Relaxed structures: In2GaP3

Films of In2GaP3 with (100) faces were cut to different thicknesses. Each has the bulk's composition, and bare surfaces. Indices refer to the conventional cell of the ordered crystal (I-4m2). The in-plane lattice was held at the bulk's, and all atoms relaxed.

The (100) surface of In2GaP3 (I-4m2), 4.1 Å film, relaxed in PBE (VASP):
12
Lattice="4.0998 0 0 0 17.4893 0 0 0 15.0499" pbc="T T F"
P 0 4.181 6.206
P 0 9.843 6.349
P 0 15.954 6.278
In 2.05 3.078 7.174
Ga 2.05 8.934 7.232
In 2.05 14.852 7.246
Ga 0 0.189 7.818
In 0 6.107 7.804
In 0 11.823 7.876
P 2.05 1.098 8.701
P 2.05 7.209 8.771
P 2.05 12.925 8.844

The (100) surface of In2GaP3 (I-4m2), 6.1 Å film, relaxed in PBE (VASP):
18
Lattice="4.0998 0 0 0 17.4893 0 0 0 17.0998" pbc="T T F"
P 0 4.403 6.218
P 0 10.024 6.279
P 0 16.23 6.35
In 2.05 3.06 6.804
In 2.05 14.852 6.836
Ga 2.05 8.929 6.895
P 2.05 1.154 8.55
In 0 5.622 8.55
P 2.05 7.208 8.55
In 0 11.344 8.55
P 2.05 12.921 8.55
Ga 0 17.277 8.55
Ga 2.05 8.929 10.205
In 2.05 3.06 10.296
In 2.05 14.852 10.264
P 0 10.024 10.821
P 0 16.23 10.75
P 0 4.403 10.881

The (100) surface of In2GaP3 (I-4m2), 8.2 Å film, relaxed in PBE (VASP):
24
Lattice="4.0998 0 0 0 17.4893 0 0 0 19.1497" pbc="T T F"
P 0 4.406 6.218
P 0 9.946 6.243
P 0 16.287 6.345
In 2.05 3.122 6.943
Ga 2.05 8.93 6.992
In 2.05 14.959 6.957
In 0 11.444 8.349
In 0 5.725 8.431
P 2.05 12.979 8.533
Ga 0 17.392 8.462
P 2.05 1.222 8.624
P 2.05 7.269 8.668
P 0 9.967 10.525
P 0 16.013 10.481
P 0 4.235 10.616
Ga 2.05 8.647 10.687
In 2.05 14.47 10.718
In 2.05 2.699 10.801
Ga 0 0.185 12.157
In 0 6.214 12.193
In 0 11.867 12.206
P 2.05 7.542 12.805
P 2.05 1.201 12.907
P 2.05 13.151 12.932
